Relaxed structures: WMo3S8

One point defect at a time was put into WMo3S8: S vacancy (site 3 of 4); Mo-on-S antisite (site 3 of 4); Mo interstitial. The perfect cell has 24 atoms. Its lattice was held, and the atoms relaxed.

WMo3S8 (Pmm2), relaxed in rev-vdW-DF2 (VASP):
{"group": "Pmm2", "cell": {"a": 3.168, "b": 12.343, "c": 5.488}, "sites": [["Mo", "1a", 0, 0, 0.6667], ["Mo", "1b", 0, 0.5, 0.3324], ["Mo", "1c", 0.5, 0, 0.1667], ["S", "2g", 0, 0.1271, 0.3333], ["S", "2g", 0, 0.3726, 0.6668], ["S", "2h", 0.5, 0.1271, 0.8334], ["S", "2h", 0.5, 0.3725, 0.1665], ["W", "1d", 0.5, 0.5, 0.8343]]}

A neutral S vacancy (site 3 of 4) in WMo3S8 (Pmm2), 24-atom cell, relaxed in rev-vdW-DF2 (VASP):
23
Lattice="-6.3362 0 0 3.1681 0 5.4879 0 12.3427 0" pbc="T T T"
S -3.171 1.58 0.917
S 0.003 1.58 0.917
W -3.206 6.167 0.924
W 0.038 6.167 0.924
S -3.167 10.785 0.915
S -0.001 10.785 0.915
Mo -4.752 0.008 1.83
Mo -1.584 0.012 1.83
S -1.584 4.603 1.834
S -4.752 7.742 1.83
S -1.584 7.725 1.795
Mo 1.584 6.155 3.62
S -1.584 1.58 3.659
S 1.584 1.58 3.656
Mo -1.584 6.164 3.665
S -1.584 10.786 3.66
S 1.584 10.785 3.661
Mo -3.168 0.013 4.574
Mo 0 0.013 4.574
S -3.152 4.594 4.576
S -0.016 4.594 4.576
S -3.199 7.721 4.586
S 0.031 7.721 4.586

A neutral Mo-on-S antisite (site 3 of 4) in WMo3S8 (Pmm2), 24-atom cell, spin-polarized, relaxed in rev-vdW-DF2 (VASP):
24
Lattice="-6.3362 0 0 3.1681 0 5.4879 0 12.3427 0" pbc="T T T"
S -3.186 1.659 0.924
S 0.018 1.659 0.924
W -3.197 6.128 0.925
W 0.029 6.128 0.925
S -3.162 10.85 0.91
S -0.006 10.85 0.91
Mo -4.752 0.061 1.829
Mo -1.584 0.088 1.832
Mo -4.752 4.118 1.819
S -4.752 7.704 1.833
S -1.584 7.699 1.834
S -1.584 4.548 1.857
S 1.584 1.66 3.637
Mo 1.584 6.124 3.636
S -1.584 1.654 3.658
Mo -1.584 6.133 3.664
S -1.584 10.854 3.658
S 1.584 10.85 3.665
Mo -3.165 0.089 4.571
Mo -0.003 0.089 4.571
S -3.141 4.542 4.565
S -0.027 4.542 4.565
S -3.166 7.699 4.572
S -0.002 7.699 4.572

A neutral Mo interstitial in WMo3S8 (Pmm2), 24-atom cell, spin-polarized, relaxed in rev-vdW-DF2 (VASP):
25
Lattice="-6.3362 0 0 3.1681 0 5.4879 0 12.3427 0" pbc="T T T"
S -2.344 1.62 0.425
S -5.513 1.667 0.439
S -5.513 10.823 0.439
S -2.344 10.81 0.477
Mo -3.959 0.07 1.336
Mo -0.73 0.07 1.336
W -3.902 6.22 1.363
W -0.787 6.22 1.363
S 0.824 7.817 2.224
S -2.344 4.623 2.269
S 0.824 4.666 2.279
S -2.344 7.811 2.268
S -3.94 1.62 3.189
S -0.749 1.62 3.189
S -3.893 10.81 3.164
S -0.796 10.81 3.164
Mo 0.824 0.044 4.097
Mo -2.344 0.07 4.132
Mo -2.344 6.222 4.074
Mo 0.824 6.246 4.102
Mo 0.824 9.326 4.1
S -0.749 4.663 5.006
S 2.396 4.663 5.006
S -0.796 7.83 5.035
S 2.443 7.83 5.035
